Computed properties of LaCoO2Te (Pmm2)

This crystal was derived from BiCoO2S (Pmm2; itself made from BiCoO3 by substitution) by replacing Bi by La, then replacing S by Te.

We optimised the atoms and lattice with plane-wave PBE in VASP, keeping the symmetry. We then ran r2SCAN (VASP) on the result. For comparison we relaxed it with the machine-learned potential CHGNet 0.3.0.

Computing times, on virtual CPUs of a shared server
Method | k-points | One run
PBE (VASP) | 10×10×6 | 3.7 min on 4 CPUs
r2SCAN (VASP) | 10×10×6 | 17 min on 6 CPUs
CHGNet 0.3.0 | n/a | under 1 s on 1 CPU
One run is the wall time to compute the 5-atom cell from scratch, at fixed geometry with those k-points, plus any analysis of its bands, orbitals and charges, which differs between methods.

The cell's proportions changed by 44% as it relaxed. A machine-learned potential finds that this structure, once disturbed, distorts and gains at least 13 meV per atom. The density of states is a broadened average over interpolated bands, and can be 20% or more from the value at the Fermi level itself. Bulk LaCoO2Te was computed with parallel spins. At its relaxed geometry under PBE, one antiparallel start ends about 95 meV per magnetic atom higher, and no other order was tried. A review of the runs doubts the density of states, as the average over energy may be far from the value at the Fermi level itself, and can even change the other way.

{"space_group": "Pmm2 (No. 25)", "abc_angstrom": [3.42, 3.481, 8.043], "angles": [90, 90, 90], "sites": [["O", "1d", 0.5, 0.5, 0.8961], ["O", "1c", 0.5, 0, 0.1704], ["Te", "1b", 0, 0.5, 0.497], ["Co", "1d", 0.5, 0.5, 0.263], ["La", "1a", 0, 0, 0.945]]}

At 0 K, CHGNet 0.3.0 finds a vibration that is very soft or unstable.

Formation energy (eV/atom): PBE gives −1.647
Spin moment per atom (μB): PBE gives 0.52, r2SCAN gives 0.56
Volume per atom (Å³): PBE gives 19.15, CHGNet 0.3.0 gives 19.79
Density of states at E_F (states/eV per atom): PBE gives 0.49, r2SCAN gives 0.23

It has no band gap in PBE, and the states at the Fermi level are mainly Co d.